Relaxed structures from a DFT study of interstitial Au in Y2O3 (Ia-3)

They can include metastable forms and reference structures, such as a clean host or a free molecule. Learned potentials proposed many of the starting structures, and made any amorphous part.

A periodic cell (AuO48Y32, atomic moments summing to 0.9 μB), relaxed in r2SCAN:
81
Lattice="0 0 -10.6087 0 10.6087 0 10.6087 0 0" pbc="T T T"
Y 5.31 0.024 -10.602
Y 10.58 0.017 -10.595
Y 7.89 2.225 -10.606
Y 7.918 7.626 -10.588
Y 10.172 5.013 -10.483
Y 2.702 8.528 -10.536
O 3.793 1.396 -9.575
O 6.832 3.922 -9.568
O 9.107 9.222 -9.54
O 9.53 1.518 -9.214
O 0.992 3.811 -9.208
O 6.333 6.782 -9.208
O 1.805 6.95 -9.167
O 4.33 9.201 -9.172
O 6.664 1.028 -9.087
O 3.918 4.245 -9.119
O 1.363 9.684 -9.088
O 9.219 6.358 -9.048
Y 5.289 2.651 -8.308
Y 0.028 7.976 -8.269
Y 3.015 0.03 -7.924
Y 2.331 5.271 -7.892
Y 7.579 5.299 -7.919
Y 8.293 10.586 -7.931
Y 10.606 2.601 -7.568
Y 5.289 7.949 -7.594
O 1.378 1.001 -6.757
O 9.211 4.218 -6.826
O 3.934 6.322 -6.762
O 6.688 9.538 -6.783
O 4.275 1.488 -6.678
O 6.338 3.797 -6.695
O 9.566 9.095 -6.665
O 0.994 6.775 -6.624
O 9.12 1.33 -6.319
O 1.474 3.876 -6.312
O 6.8 6.67 -6.323
O 3.801 9.218 -6.328
Y 2.641 2.255 -5.3
Y 7.942 2.955 -5.322
Y 5.323 5.282 -5.323
Y 10.585 5.272 -5.306
Y 2.63 7.589 -5.304
Y 7.981 8.274 -5.277
Y 0 10.531 -5.269
Y 5.307 10.576 -5.298
O 6.798 1.342 -4.261
O 3.846 3.861 -4.338
O 9.127 6.654 -4.236
O 1.489 9.165 -4.212
O 9.524 3.762 -3.963
O 1.031 1.432 -3.933
O 1.403 6.263 -3.877
O 4.274 6.761 -3.927
O 6.356 9.09 -3.933
O 3.92 1.012 -3.816
O 6.656 4.221 -3.835
O 9.252 9.495 -3.76
Y 5.306 2.607 -3.011
Y 0.058 7.829 -2.88
Y 3.067 5.234 -2.811
Y 8.243 5.284 -2.696
Y 7.615 10.56 -2.659
Y 2.285 10.596 -2.643
Y 10.538 2.557 -2.376
Y 5.307 7.96 -2.299
O 1.306 4.05 -1.611
O 9.186 0.988 -1.475
O 6.662 6.334 -1.505
O 3.942 9.626 -1.487
O 6.325 1.465 -1.392
O 4.249 3.81 -1.411
O 9.426 6.696 -1.325
O 1.013 9.175 -1.349
O 8.949 3.801 -1.15
O 1.469 1.349 -1.033
O 3.954 6.78 -0.993
O 6.789 9.226 -1.033
Au 1.755 6.112 -0.63
Y 2.608 3 -0.029
Y 5.304 5.3 -0.006

A periodic cell (AuO48Y32, atomic moments summing to 0.9 μB), relaxed in r2SCAN:
81
Lattice="0 0 -10.6087 0 10.6087 0 10.6087 0 0" pbc="T T T"
Y 2.652 3.022 -10.597
Y 5.29 5.349 -10.607
Y 10.608 5.296 -10.559
Y 7.971 7.633 -10.605
Y 2.678 8.302 -10.595
O 6.715 3.96 -9.705
O 3.817 1.398 -9.566
O 9.159 9.208 -9.561
O 1.512 6.685 -9.544
O 6.697 0.912 -9.205
O 9.756 1.4 -9.217
O 1.074 3.833 -9.181
O 6.357 6.848 -9.213
O 4.275 9.129 -9.225
O 3.914 4.295 -9.106
O 9.235 6.372 -9.098
O 1.411 9.556 -9.097
Y 5.244 2.686 -8.32
Y 0.042 7.95 -8.285
Y 3.026 0.009 -7.952
Au 8.022 2.676 -7.975
Y 2.34 5.341 -7.921
Y 7.597 5.429 -7.923
Y 8.374 10.523 -7.949
Y 5.321 8.008 -7.591
Y 0.139 2.667 -7.536
O 1.455 1.051 -6.761
O 3.952 6.403 -6.776
O 6.734 9.588 -6.779
O 4.293 1.517 -6.687
O 9.278 4.455 -6.669
O 9.612 9.109 -6.661
O 6.219 3.945 -6.649
O 1.087 6.829 -6.648
O 1.555 3.953 -6.303
O 6.811 6.751 -6.311
O 3.85 9.274 -6.329
O 9.258 1.395 -6.164
Y 5.36 0.049 -5.311
Y 2.712 2.326 -5.272
Y 5.314 5.372 -5.258
Y 2.686 7.657 -5.278
Y 8.001 8.323 -5.27
Y 0.07 10.606 -5.264
Y 7.992 3.065 -5.197
Y 0.053 5.351 -5.239
O 6.827 1.429 -4.247
O 3.831 3.964 -4.227
O 9.146 6.711 -4.209
O 1.546 9.247 -4.214
O 1.104 1.514 -3.902
O 9.605 3.846 -3.867
O 4.262 6.846 -3.898
O 6.376 9.149 -3.927
O 3.975 1.067 -3.801
O 6.708 4.305 -3.763
O 1.416 6.399 -3.765
O 9.276 9.573 -3.783
Y 5.318 2.693 -2.979
Y 0.036 7.974 -2.953
Y 7.638 0.01 -2.668
Y 2.358 0.018 -2.637
Y 3.005 5.333 -2.627
Y 8.333 5.338 -2.606
Y 0.044 2.661 -2.293
Y 5.328 7.983 -2.307
O 9.262 1.046 -1.506
O 1.387 4.283 -1.461
O 6.696 6.382 -1.482
O 3.948 9.563 -1.497
O 6.359 1.498 -1.409
O 4.259 3.834 -1.361
O 1.099 9.116 -1.364
O 9.596 6.808 -1.339
O 6.828 9.251 -1.058
O 1.53 1.387 -1.037
O 9.143 3.922 -1.028
O 3.817 6.711 -1.048
Y 7.968 2.285 -0.099
Y 5.308 0.002 -0.021
Y 0.05 10.592 -0.005

A periodic cell (AuO48Y32, charge -1), relaxed in r2SCAN:
81
Lattice="0 0 -10.6087 0 10.6087 0 10.6087 0 0" pbc="T T T"
Y 7.984 2.356 -10.579
Y 2.644 3.082 -10.559
Y 2.651 8.319 -10.556
O 6.783 3.975 -9.581
O 1.477 6.699 -9.556
O 9.057 9.26 -9.586
O 3.804 1.476 -9.524
O 6.367 6.873 -9.266
O 4.285 9.201 -9.268
O 9.55 1.501 -9.223
O 1.023 3.876 -9.22
O 9.219 6.386 -9.166
O 6.649 1.099 -9.122
O 3.926 4.328 -9.084
O 1.349 9.584 -9.107
Y 5.3 2.695 -8.281
Y 10.582 7.978 -8.306
Y 8.237 0.021 -7.986
Y 2.969 0.061 -7.989
Y 7.627 5.355 -8.005
Y 2.299 5.386 -7.936
Y 10.589 2.685 -7.651
Y 5.298 8.023 -7.679
O 1.343 1.112 -6.832
O 9.242 4.304 -6.828
O 3.942 6.416 -6.833
O 6.628 9.607 -6.771
O 6.389 3.834 -6.728
O 1.027 6.835 -6.699
O 9.503 9.151 -6.743
O 4.215 1.513 -6.569
O 3.774 9.246 -6.568
O 9.062 1.413 -6.399
O 1.495 3.963 -6.356
O 6.817 6.729 -6.43
Y 10.541 0.02 -5.362
Y 7.986 3.039 -5.363
Y 5.32 5.349 -5.392
Y 2.59 2.398 -5.347
Y 0.031 5.358 -5.321
Y 7.96 8.314 -5.346
Y 2.773 7.752 -5.239
Y 5.212 10.47 -5.239
O 3.91 3.952 -4.362
O 1.217 9.113 -4.444
O 9.122 6.696 -4.303
O 6.701 1.447 -4.248
O 0.997 1.416 -3.973
O 9.612 3.818 -3.95
O 6.824 4.435 -3.951
O 4.331 6.68 -3.943
O 6.508 9.12 -3.942
O 3.837 9.352 -3.934
O 1.401 6.355 -3.809
O 9.211 9.61 -3.828
Y 10.532 7.931 -3.055
Y 5.663 2.945 -2.914
Y 2.224 10.184 -2.777
Y 7.615 0.036 -2.673
Y 3.04 5.318 -2.692
Y 8.344 5.364 -2.657
Au 3.303 1.907 -2.565
Y 5.14 8.139 -2.453
Y 0.03 2.631 -2.304
O 9.235 1.056 -1.504
O 1.397 4.298 -1.492
O 6.682 6.362 -1.53
O 6.454 1.606 -1.372
O 4.36 3.968 -1.356
O 9.54 6.824 -1.395
O 0.971 9.025 -1.371
O 3.81 9.598 -1.318
O 9.128 3.945 -1.062
O 3.77 6.747 -1.078
O 6.721 9.313 -1.089
O 1.378 1.455 -0.874
Y 5.228 0.114 -0.07
Y 7.903 7.677 -0.073
Y 10.585 0.008 -0.01
Y 0.004 5.352 -0.025
Y 5.296 5.432 -0.007

A periodic cell (AuO48Y32, charge -2, atomic moments summing to 0.6 μB), relaxed in r2SCAN:
81
Lattice="0 0 -10.6087 0 10.6087 0 10.6087 0 0" pbc="T T T"
Y 7.981 2.322 -10.584
Y 5.221 0 -10.542
O 6.808 3.926 -9.569
O 1.541 6.642 -9.578
O 3.773 1.373 -9.544
O 9.117 9.182 -9.433
O 9.582 1.446 -9.294
O 1.102 3.775 -9.259
O 1.371 9.567 -9.256
O 9.274 6.319 -9.175
O 6.357 6.777 -9.245
O 4.234 9.085 -9.196
O 6.672 1.041 -9.095
O 3.944 4.236 -9.144
Y 5.297 2.638 -8.294
Y 0.088 7.97 -8.295
Y 2.332 5.274 -7.978
Y 7.63 5.344 -8.022
Y 8.306 10.601 -7.97
Y 2.979 10.514 -7.948
Y 0.001 2.674 -7.681
Y 5.325 7.942 -7.64
O 1.478 1.201 -6.948
O 9.245 4.333 -6.832
O 3.936 6.333 -6.824
O 6.689 9.537 -6.818
O 4.3 1.448 -6.686
O 6.329 3.866 -6.725
O 1.049 6.701 -6.709
O 9.572 9.04 -6.676
O 9.102 1.505 -6.546
O 6.806 6.679 -6.365
O 1.511 3.941 -6.346
O 3.911 9.202 -6.295
Y 0.463 10.415 -5.629
Y 7.953 3.082 -5.378
Y 2.625 7.607 -5.363
Y 7.926 8.265 -5.359
Y 2.72 2.347 -5.343
Y 0.028 5.322 -5.309
Y 5.305 5.327 -5.305
Y 5.355 10.592 -5.278
Au 8.798 0.281 -4.495
O 6.691 1.532 -4.407
O 3.849 3.93 -4.27
O 9.13 6.778 -4.246
O 1.499 9.166 -4.194
O 1.173 1.459 -4.04
O 9.574 3.829 -3.969
O 4.259 6.79 -3.936
O 3.977 1.036 -3.806
O 6.702 4.308 -3.84
O 1.386 6.323 -3.818
O 6.395 9.072 -3.842
Y 5.347 2.643 -3.009
Y 10.573 7.986 -2.865
Y 2.987 5.286 -2.669
Y 8.349 5.277 -2.655
Y 2.35 10.595 -2.667
Y 10.594 2.565 -2.405
Y 5.288 7.917 -2.278
Y 7.588 10.404 -2.236
O 9.137 9.085 -1.584
O 9.167 1.175 -1.474
O 1.393 4.169 -1.549
O 6.733 6.319 -1.516
O 3.949 9.574 -1.498
O 4.275 3.786 -1.388
O 9.724 6.55 -1.431
O 1.237 9.042 -1.421
O 6.314 1.455 -1.328
O 1.456 1.319 -1.115
O 9.124 3.89 -1.054
O 3.824 6.636 -1.055
O 6.546 9.097 -0.787
Y 10.469 10.416 -0.194
Y 8.121 7.653 -0.128
Y 2.644 2.931 -0.043
Y 0.038 5.223 -0.011
Y 5.337 5.296 -0.01
Y 2.677 8.27 -0.006

A periodic cell (AuO48Y32, atomic moments summing to 0.9 μB), relaxed in r2SCAN:
81
Lattice="0 0 -10.6087 0 10.6087 0 10.6087 0 0" pbc="T T T"
Y 2.615 2.999 -10.604
Y 10.586 5.29 -10.603
Y 7.954 7.585 -10.584
Y 2.655 8.295 -10.589
Y 5.306 10.604 -10.602
O 3.815 1.392 -9.568
O 6.776 3.925 -9.573
O 1.496 6.67 -9.57
O 9.204 9.169 -9.627
O 6.775 1.006 -9.237
O 9.628 1.484 -9.247
O 1.019 3.807 -9.217
O 6.325 6.751 -9.23
O 4.245 9.105 -9.221
O 3.871 4.322 -9.145
O 9.225 6.323 -9.098
O 1.401 9.567 -9.097
Y 5.242 2.785 -8.354
Y 0.034 7.92 -8.311
Y 8.521 10.539 -8.004
Y 3.001 0.025 -7.913
Y 2.264 5.288 -7.939
Y 7.597 5.291 -7.927
Y 10.598 2.637 -7.588
Y 5.273 7.883 -7.638
Au 6.055 0.553 -7.08
O 6.98 9.131 -7.142
O 1.347 1.025 -6.768
O 9.173 4.203 -6.785
O 3.882 6.306 -6.772
O 4.029 1.673 -6.675
O 6.288 3.848 -6.695
O 1.01 6.751 -6.675
O 9.691 9.085 -6.663
O 9.163 1.339 -6.322
O 1.433 3.925 -6.329
O 6.776 6.608 -6.292
O 3.809 9.211 -6.279
Y 7.844 2.872 -5.348
Y 5.277 5.29 -5.281
Y 10.54 5.26 -5.3
Y 2.607 7.561 -5.29
Y 7.99 8.251 -5.332
Y 0.017 10.588 -5.273
Y 2.562 2.372 -5.237
Y 5.022 10.435 -4.816
O 9.102 6.653 -4.255
O 3.771 3.951 -4.21
O 1.513 9.206 -4.219
O 6.695 1.3 -4.126
O 0.989 1.467 -3.881
O 9.502 3.753 -3.939
O 4.227 6.81 -3.902
O 6.381 9.017 -3.902
O 6.656 4.218 -3.813
O 1.336 6.313 -3.807
O 9.229 9.527 -3.799
O 3.803 1.143 -3.656
Y 10.591 7.923 -2.979
Y 5.286 2.68 -2.931
Y 8.278 5.267 -2.668
Y 2.96 5.309 -2.631
Y 2.232 10.598 -2.587
Y 7.641 10.575 -2.606
Y 10.573 2.651 -2.306
Y 5.304 7.901 -2.264
O 9.232 1.029 -1.482
O 1.35 4.253 -1.486
O 6.678 6.312 -1.487
O 3.932 9.559 -1.528
O 6.346 1.489 -1.351
O 9.543 6.773 -1.375
O 1.036 9.083 -1.354
O 4.227 3.821 -1.347
O 1.47 1.383 -1.02
O 9.101 3.925 -1.048
O 3.804 6.682 -1.028
O 6.791 9.2 -1.024
Y 7.966 2.299 0.001
Y 5.291 5.307 -0.008
Y 0.029 10.595 0.001

A periodic cell (AuO96Y64, charge +3), relaxed in r2SCAN:
161
Lattice="-10.6087 -10.6087 0 -10.6087 0 -10.6087 0 -10.6087 -10.6087" pbc="T T T"
O -14.989 -14.535 -19.943
O -12.29 -12.066 -19.932
O -17.315 -16.973 -19.753
Y -13.663 -16.163 -18.645
Au -13.261 -13.261 -18.565
Y -12.86 -10.359 -18.485
Y -16.127 -13.348 -18.329
Y -10.56 -7.91 -18.187
O -14.411 -11.861 -17.591
O -17.287 -14.925 -17.388
O -9.208 -9.548 -17.376
O -16.948 -19.724 -17.293
O -14.894 -17.405 -17.302
O -14.233 -14.456 -17.197
O -11.533 -11.986 -17.187
O -19.706 -17.278 -16.942
O -12.045 -9.152 -16.884
Y -13.253 -18.242 -15.904
Y -15.942 -15.956 -15.873
Y -21.21 -15.9 -15.904
Y -18.58 -13.613 -15.892
Y -7.926 -8.286 -15.904
Y -10.541 -10.541 -15.828
Y -13.14 -12.857 -15.722
O -14.411 -19.832 -14.86
O -17.371 -17.265 -14.876
O -12.105 -14.529 -14.857
O -14.429 -9.261 -14.928
O -9.074 -11.964 -14.827
O -11.657 -17.404 -14.552
O -14.851 -12.105 -14.565
O -16.927 -14.423 -14.547
O -9.509 -9.054 -14.49
O -11.644 -6.788 -14.51
O -14.528 -16.941 -14.439
O -19.828 -14.862 -14.404
O -9.245 -14.881 -14.432
O -6.659 -9.542 -14.408
O -11.946 -11.637 -14.34
Y -15.897 -18.566 -13.586
Y -10.55 -13.267 -13.561
Y -2.998 -10.607 -13.277
Y -12.91 -5.333 -13.28
Y -18.209 -15.897 -13.247
Y -12.916 -15.914 -13.244
Y -13.613 -10.58 -13.241
Y -8.27 -10.574 -13.227
Y -5.364 -13.255 -12.96
Y -10.626 -18.564 -12.935
Y -15.906 -13.264 -12.912
Y -10.6 -7.942 -12.89
O -11.995 -20.189 -12.082
O -9.255 -16.98 -12.113
O -14.536 -14.869 -12.108
O -17.304 -11.659 -12.117
O -6.669 -11.64 -12.089
O -11.985 -9.548 -12.114
O -9.236 -6.294 -12.067
O -11.643 -14.424 -11.986
O -20.205 -12.098 -11.974
O -9.553 -12.083 -11.976
O -14.879 -9.125 -12.011
O -4.257 -9.117 -11.969
O -6.357 -6.793 -11.989
O -11.672 -3.808 -11.956
O -12.112 -17.299 -11.662
O -6.84 -14.558 -11.694
O -17.409 -14.525 -11.653
O -14.425 -11.985 -11.67
O -3.809 -11.993 -11.665
O -9.117 -9.205 -11.625
O -12.094 -6.652 -11.593
Y -13.383 -3.056 -10.799
Y -7.988 -18.236 -10.617
Y -15.905 -15.905 -10.601
Y -10.615 -15.913 -10.609
Y -13.254 -13.598 -10.607
Y -18.552 -12.908 -10.629
Y -7.979 -12.929 -10.631
Y -15.921 -10.622 -10.617
Y -10.608 -10.608 -10.6
Y -5.3 -10.598 -10.601
Y -13.261 -8.34 -10.627
Y -2.661 -8.28 -10.617
Y -7.945 -7.605 -10.594
Y -10.556 -5.303 -10.632
O -9.112 -14.54 -9.563
O -12.102 -11.984 -9.567
O -17.425 -9.243 -9.579
O -6.784 -9.225 -9.565
O -14.478 -6.761 -9.637
O -3.815 -6.677 -9.567
O -9.143 -3.895 -9.527
O -6.377 -12.103 -9.255
O -9.574 -17.406 -9.228
O -14.867 -14.413 -9.235
O -16.976 -12.106 -9.236
O -11.662 -9.117 -9.231
O -1.02 -9.116 -9.22
O -9.581 -6.768 -9.23
O -11.983 -14.868 -9.121
O -9.233 -11.655 -9.119
O -14.55 -9.589 -9.128
O -3.909 -9.542 -9.066
O -6.686 -6.34 -9.11
O -9.236 -0.988 -9.133
O -12.112 -4.052 -8.93
Y -10.611 -13.261 -8.296
Y -15.963 -8.003 -8.334
Y -5.309 -7.933 -8.288
Y -10.396 -2.565 -8.192
Y -8.316 -15.928 -7.97
Y -12.927 -10.621 -7.955
Y -7.63 -10.593 -7.977
Y -2.987 -5.292 -7.957
Y -18.207 -10.594 -7.942
Y -8.284 -5.32 -7.935
Y -10.605 -7.98 -7.624
Y -5.303 -2.652 -7.616
O -14.54 -11.654 -6.792
O -9.228 -9.573 -6.803
O -12.005 -6.371 -6.847
O -1.364 -6.324 -6.784
O -6.681 -4.258 -6.794
O -9.547 -14.416 -6.676
O -11.656 -12.109 -6.677
O -6.333 -9.145 -6.682
O -4.252 -6.796 -6.682
O -9.537 -3.81 -6.657
O -6.772 -12.018 -6.385
O -12.099 -9.236 -6.346
O -9.13 -6.688 -6.348
O -3.812 -3.929 -6.346
O -6.802 -1.373 -6.349
Y -13.268 -12.923 -5.306
Y -15.908 -10.609 -5.303
Y -10.618 -10.617 -5.312
Y -5.358 -10.61 -5.281
Y -7.969 -8.308 -5.319
Y -2.653 -7.572 -5.286
Y -10.614 -5.315 -5.312
Y -5.306 -5.305 -5.313
Y -7.935 -2.983 -5.282
O -9.114 -11.997 -4.26
O -6.797 -6.708 -4.288
O -1.489 -3.928 -4.242
O -9.557 -9.12 -3.924
O -6.361 -3.83 -3.936
O -4.271 -1.488 -3.926
O -11.987 -11.652 -3.805
O -6.678 -9.619 -3.846
O -3.929 -6.365 -3.798
Y -10.616 -13.258 -3
Y -5.314 -7.971 -3.023
Y -8.313 -10.625 -2.666
Y -7.644 -5.339 -2.686
O -3.968 -4.276 -1.572
O -6.405 -6.859 -1.423
O -9.152 -9.257 -1.036
Y -5.373 -5.371 -0.084
Y -10.581 -10.566 -0.04

A periodic cell (AuO96Y64, charge +1), relaxed in r2SCAN:
161
Lattice="-10.6087 -10.6087 0 -10.6087 0 -10.6087 0 -10.6087 -10.6087" pbc="T T T"
O -12.086 -11.984 -20.173
O -17.302 -16.898 -19.766
O -14.857 -14.41 -19.846
Y -13.59 -15.895 -18.559
Y -12.916 -10.61 -18.567
Y -15.908 -13.254 -18.237
Y -10.611 -7.954 -18.222
O -17.283 -14.87 -17.417
O -14.53 -11.653 -17.409
O -9.222 -9.553 -17.385
O -16.999 -19.57 -17.278
O -14.882 -17.384 -17.323
O -11.651 -12.103 -17.288
O -19.728 -17.277 -16.961
O -14.418 -14.528 -16.963
O -12.099 -9.232 -16.958
Y -13.325 -18.303 -15.939
Y -15.914 -15.905 -15.92
Y -18.55 -13.599 -15.921
Y -13.264 -12.919 -15.914
Y -10.616 -10.615 -15.914
Y -8.011 -8.242 -15.869
Y -5.642 -10.874 -15.28
O -17.415 -17.258 -14.859
O -12.113 -14.552 -14.871
O -9.102 -11.99 -14.86
O -14.408 -9.23 -14.87
O -14.557 -19.95 -14.814
O -11.699 -17.461 -14.552
O -16.944 -14.406 -14.538
O -14.864 -12.097 -14.533
O -9.617 -9.108 -14.53
O -11.644 -6.779 -14.54
O -14.539 -16.987 -14.442
O -19.83 -14.86 -14.427
O -9.252 -14.9 -14.416
O -11.98 -11.665 -14.415
O -6.823 -9.442 -14.257
Y -15.918 -18.522 -13.569
Y -10.624 -13.286 -13.607
Y -18.219 -15.886 -13.254
Y -12.928 -15.933 -13.272
Y -13.599 -10.612 -13.262
Y -12.894 -5.292 -13.272
Y -8.407 -10.598 -13.208
Y -2.949 -10.628 -13.233
Y -10.605 -18.568 -12.929
Y -15.903 -13.256 -12.914
Y -5.276 -13.335 -12.864
Y -10.614 -7.924 -12.915
O -6.657 -11.645 -12.217
O -11.97 -20.178 -12.102
O -9.23 -16.961 -12.111
O -14.533 -14.88 -12.105
O -17.274 -11.64 -12.088
O -11.979 -9.554 -12.118
O -9.222 -6.331 -12.099
O -11.657 -14.436 -11.994
O -20.16 -12.093 -11.98
O -9.574 -12.119 -11.984
O -14.861 -9.112 -11.99
O -4.242 -9.11 -11.986
O -6.349 -6.774 -11.972
O -11.638 -3.796 -11.991
O -12.098 -17.298 -11.661
O -6.79 -14.541 -11.653
O -12.088 -6.658 -11.66
O -17.399 -14.519 -11.645
O -14.41 -11.989 -11.642
O -3.799 -11.993 -11.645
O -9.133 -9.206 -11.635
Y -7.964 -18.217 -10.625
Y -10.61 -15.922 -10.619
Y -13.256 -13.616 -10.61
Y -18.558 -12.91 -10.605
Y -7.945 -12.918 -10.628
Y -21.206 -10.602 -10.604
Y -15.897 -10.607 -10.608
Y -10.588 -10.608 -10.633
Y -5.299 -10.597 -10.634
Y -13.23 -8.286 -10.641
Y -2.646 -8.301 -10.604
Y -7.953 -7.597 -10.602
Y -10.592 -5.285 -10.611
Y -5.304 -5.303 -10.603
Y -13.237 -2.991 -10.597
O -9.097 -14.534 -9.595
O -12.03 -12.011 -9.619
O -6.79 -9.227 -9.585
O -14.403 -6.65 -9.599
O -3.803 -6.685 -9.565
O -9.105 -3.912 -9.556
O -17.39 -9.212 -9.549
O -6.336 -12.102 -9.273
O -11.581 -9.092 -9.265
O -9.559 -17.406 -9.232
O -14.878 -14.437 -9.229
O -16.966 -12.104 -9.209
O -14.445 -9.544 -9.185
O -1.038 -9.113 -9.229
O -9.563 -6.78 -9.226
O -11.979 -14.875 -9.118
O -9.203 -11.648 -9.139
O -3.926 -9.576 -9.126
O -6.68 -6.345 -9.106
O -11.973 -4.258 -9.11
O -9.223 -1.028 -9.099
Y -15.912 -7.81 -8.403
Y -10.563 -13.278 -8.33
Y -5.297 -7.958 -8.304
Y -10.606 -2.65 -8.291
Y -8.303 -15.898 -7.965
Y -12.708 -10.609 -8.036
Y -7.596 -10.605 -7.971
Y -8.31 -5.311 -7.954
Y -2.99 -5.312 -7.953
Y -18.247 -10.604 -7.948
Y -10.587 -7.939 -7.602
Y -5.336 -2.725 -7.632
O -14.297 -11.878 -7.078
Au -15.416 -10.205 -7.045
O -9.208 -9.559 -6.809
O -12.016 -6.382 -6.789
O -1.372 -6.346 -6.799
O -6.699 -4.283 -6.78
O -9.548 -14.423 -6.694
O -11.547 -12.098 -6.697
O -6.335 -9.115 -6.69
O -4.259 -6.798 -6.678
O -9.596 -3.837 -6.677
O -6.789 -11.985 -6.367
O -12.068 -9.248 -6.347
O -9.119 -6.686 -6.339
O -3.809 -3.937 -6.335
O -6.82 -1.391 -6.257
Y -10.6 -15.903 -5.311
Y -13.185 -12.934 -5.333
Y -10.558 -10.603 -5.298
Y -5.296 -10.607 -5.31
Y -7.935 -8.298 -5.308
Y -2.646 -7.611 -5.303
Y -10.645 -5.343 -5.301
Y -5.292 -5.305 -5.29
Y -8.002 -3.049 -5.293
O -6.791 -6.676 -4.258
O -1.467 -3.913 -4.274
O -9.081 -11.982 -4.249
O -9.536 -9.107 -3.924
O -6.353 -3.791 -3.916
O -4.184 -1.623 -3.886
O -11.96 -11.645 -3.827
O -6.666 -9.562 -3.814
O -3.914 -6.34 -3.803
Y -10.581 -13.25 -2.993
Y -5.292 -7.956 -2.997
Y -7.615 -5.315 -2.654
Y -8.277 -10.6 -2.646
O -3.895 -4.281 -1.478
O -6.341 -6.796 -1.381
O -9.108 -9.228 -1.041
Y -5.293 -5.282 -0.02
